Relaxed structures: V2WMoS8

One point defect at a time was put into V2WMoS8: S vacancy (site 6 of 8); Mo-on-V antisite (site 1 of 2); V interstitial. The perfect cell has 36 atoms. Its lattice was held, and the atoms relaxed.

V2WMoS8 (P3m1), spin-polarized, relaxed in r2SCAN+D3(BJ):
{"group": "P3m1", "cell": {"a": 3.168, "c": 24.399}, "sites": [["Mo", "1b", "1/3", "2/3", 0.1234], ["S", "1b", "1/3", "2/3", 0.3124], ["S", "1b", "1/3", "2/3", 0.4403], ["S", "1b", "1/3", "2/3", 0.8131], ["S", "1b", "1/3", "2/3", 0.9342], ["S", "1c", "2/3", "1/3", 0.0597], ["S", "1c", "2/3", "1/3", 0.1871], ["S", "1c", "2/3", "1/3", 0.5661], ["S", "1c", "2/3", "1/3", 0.6872], ["V", "1b", "1/3", "2/3", 0.6267], ["V", "1c", "2/3", "1/3", 0.8736], ["W", "1c", "2/3", "1/3", 0.3763]]}

V2WMoS8 (P3m1), spin-polarized, relaxed in rVV10:
{"group": "P3m1", "cell": {"a": 3.213, "c": 24.477}, "sites": [["Mo", "1b", "1/3", "2/3", 0.123], ["S", "1b", "1/3", "2/3", 0.312], ["S", "1b", "1/3", "2/3", 0.4414], ["S", "1b", "1/3", "2/3", 0.8122], ["S", "1b", "1/3", "2/3", 0.9342], ["S", "1c", "2/3", "1/3", 0.0586], ["S", "1c", "2/3", "1/3", 0.1874], ["S", "1c", "2/3", "1/3", 0.5661], ["S", "1c", "2/3", "1/3", 0.6881], ["V", "1b", "1/3", "2/3", 0.6272], ["V", "1c", "2/3", "1/3", 0.8731], ["W", "1c", "2/3", "1/3", 0.3767]]}

A neutral S vacancy (site 6 of 8) in V2WMoS8 (P3m1), 36-atom cell, spin-polarized, relaxed in r2SCAN+D3(BJ):
{"group": "P31m", "cell": {"a": 5.488, "c": 24.399}, "sites": [["Mo", "1a", 0, 0, 0.8767], ["Mo", "2b", "1/3", "2/3", 0.8767], ["S", "1a", 0, 0, 0.0661], ["S", "1a", 0, 0, 0.1872], ["S", "1a", 0, 0, 0.6864], ["S", "2b", "1/3", "2/3", 0.0661], ["S", "2b", "1/3", "2/3", 0.1872], ["S", "2b", "1/3", "2/3", 0.5593], ["S", "2b", "1/3", "2/3", 0.6865], ["S", "3c", 0, 0.6665, 0.3132], ["S", "3c", 0, 0.6666, 0.9404], ["S", "3c", 0, 0.6668, 0.8131], ["S", "3c", 0, 0.6672, 0.4344], ["V", "1a", 0, 0, 0.3736], ["V", "2b", "1/3", "2/3", 0.3738], ["V", "3c", 0, 0.6667, 0.1267], ["W", "3c", 0, 0.6724, 0.6229]]}

A neutral S vacancy (site 6 of 8) in V2WMoS8 (P3m1), 36-atom cell, spin-polarized, relaxed in rVV10:
{"group": "P31m", "cell": {"a": 5.566, "c": 24.477}, "sites": [["Mo", "1a", 0, 0, 0.8771], ["Mo", "2b", "1/3", "2/3", 0.877], ["S", "1a", 0, 0, 0.0659], ["S", "1a", 0, 0, 0.1879], ["S", "1a", 0, 0, 0.6868], ["S", "2b", "1/3", "2/3", 0.0659], ["S", "2b", "1/3", "2/3", 0.1879], ["S", "2b", "1/3", "2/3", 0.5581], ["S", "2b", "1/3", "2/3", 0.6869], ["S", "3c", 0, 0.6666, 0.3125], ["S", "3c", 0, 0.6666, 0.9415], ["S", "3c", 0, 0.6668, 0.8127], ["S", "3c", 0, 0.6671, 0.4346], ["V", "1a", 0, 0, 0.3733], ["V", "2b", "1/3", "2/3", 0.3733], ["V", "3c", 0, 0.6667, 0.127], ["W", "3c", 0, 0.6721, 0.6225]]}

A neutral Mo-on-V antisite (site 1 of 2) in V2WMoS8 (P3m1), 36-atom cell, spin-polarized, relaxed in r2SCAN+D3(BJ):
{"group": "P31m", "cell": {"a": 5.488, "c": 24.399}, "sites": [["Mo", "1a", 0, 0, 0.1267], ["Mo", "3c", 0, 0.3333, 0.8768], ["S", "1a", 0, 0, 0.3123], ["S", "1a", 0, 0, 0.4334], ["S", "1a", 0, 0, 0.8132], ["S", "1a", 0, 0, 0.9405], ["S", "2b", "1/3", "2/3", 0.3124], ["S", "2b", "1/3", "2/3", 0.4335], ["S", "2b", "1/3", "2/3", 0.8132], ["S", "2b", "1/3", "2/3", 0.9405], ["S", "3c", 0, 0.3333, 0.6876], ["S", "3c", 0, "1/3", 0.5597], ["S", "3c", 0, 0.3384, 0.1879], ["S", "3c", 0, 0.3386, 0.0654], ["V", "2b", "1/3", "2/3", 0.1267], ["V", "3c", 0, 0.3333, 0.3728], ["W", "1a", 0, 0, 0.6237], ["W", "2b", "1/3", "2/3", 0.6237]]}

A neutral Mo-on-V antisite (site 1 of 2) in V2WMoS8 (P3m1), 36-atom cell, spin-polarized, relaxed in rVV10:
{"group": "P31m", "cell": {"a": 5.566, "c": 24.477}, "sites": [["Mo", "1a", 0, 0, 0.1269], ["Mo", "3c", 0, 0.3333, 0.8769], ["S", "1a", 0, 0, 0.3118], ["S", "1a", 0, 0, 0.4339], ["S", "1a", 0, 0, 0.8125], ["S", "1a", 0, 0, 0.9414], ["S", "2b", "1/3", "2/3", 0.3119], ["S", "2b", "1/3", "2/3", 0.4339], ["S", "2b", "1/3", "2/3", 0.8125], ["S", "2b", "1/3", "2/3", 0.9412], ["S", "3c", 0, 0.3333, 0.6881], ["S", "3c", 0, "1/3", 0.5588], ["S", "3c", 0, 0.3397, 0.1885], ["S", "3c", 0, 0.3398, 0.0651], ["V", "2b", "1/3", "2/3", 0.1269], ["V", "3c", 0, 0.3333, 0.3728], ["W", "1a", 0, 0, 0.6234], ["W", "2b", "1/3", "2/3", 0.6234]]}

A neutral V interstitial in V2WMoS8 (P3m1), 36-atom cell, spin-polarized, relaxed in r2SCAN+D3(BJ) (doubtful):
{"group": "P31m", "cell": {"a": 5.488, "c": 24.399}, "sites": [["Mo", "1a", 0, 0, 0.8748], ["Mo", "2b", "1/3", "2/3", 0.8743], ["S", "1a", 0, 0, 0.5559], ["S", "1a", 0, 0, 0.6839], ["S", "2b", "1/3", "2/3", 0.5559], ["S", "2b", "1/3", "2/3", 0.6839], ["S", "3c", 0, 0.3355, 0.1838], ["S", "3c", 0, 0.3357, 0.0638], ["S", "3c", 0, 0.6611, 0.9388], ["S", "3c", 0, 0.6667, 0.3071], ["S", "3c", 0, 0.6667, 0.4283], ["S", "3c", 0, 0.6684, 0.8106], ["V", "1a", 0, 0, 0.0032], ["V", "1a", 0, 0, 0.124], ["V", "1a", 0, 0, 0.3675], ["V", "2b", "1/3", "2/3", 0.1238], ["V", "2b", "1/3", "2/3", 0.3675], ["W", "3c", 0, 0.6667, 0.62]]}

A neutral V interstitial in V2WMoS8 (P3m1), 36-atom cell, spin-polarized, relaxed in rVV10:
{"group": "P31m", "cell": {"a": 5.566, "c": 24.477}, "sites": [["Mo", "1a", 0, 0, 0.8749], ["Mo", "2b", "1/3", "2/3", 0.8746], ["S", "1a", 0, 0, 0.5545], ["S", "1a", 0, 0, 0.6841], ["S", "2b", "1/3", "2/3", 0.5545], ["S", "2b", "1/3", "2/3", 0.6841], ["S", "3c", 0, 0.3345, 0.0639], ["S", "3c", 0, 0.3345, 0.1852], ["S", "3c", 0, 0.6622, 0.9401], ["S", "3c", 0, 0.6667, 0.4281], ["S", "3c", 0, 0.6667, 0.3062], ["S", "3c", 0, 0.668, 0.8101], ["V", "1a", 0, 0, 0.0043], ["V", "1a", 0, 0, 0.1249], ["V", "1a", 0, 0, 0.3668], ["V", "2b", "1/3", "2/3", 0.1245], ["V", "2b", "1/3", "2/3", 0.3668], ["W", "3c", 0, 0.6667, 0.6193]]}
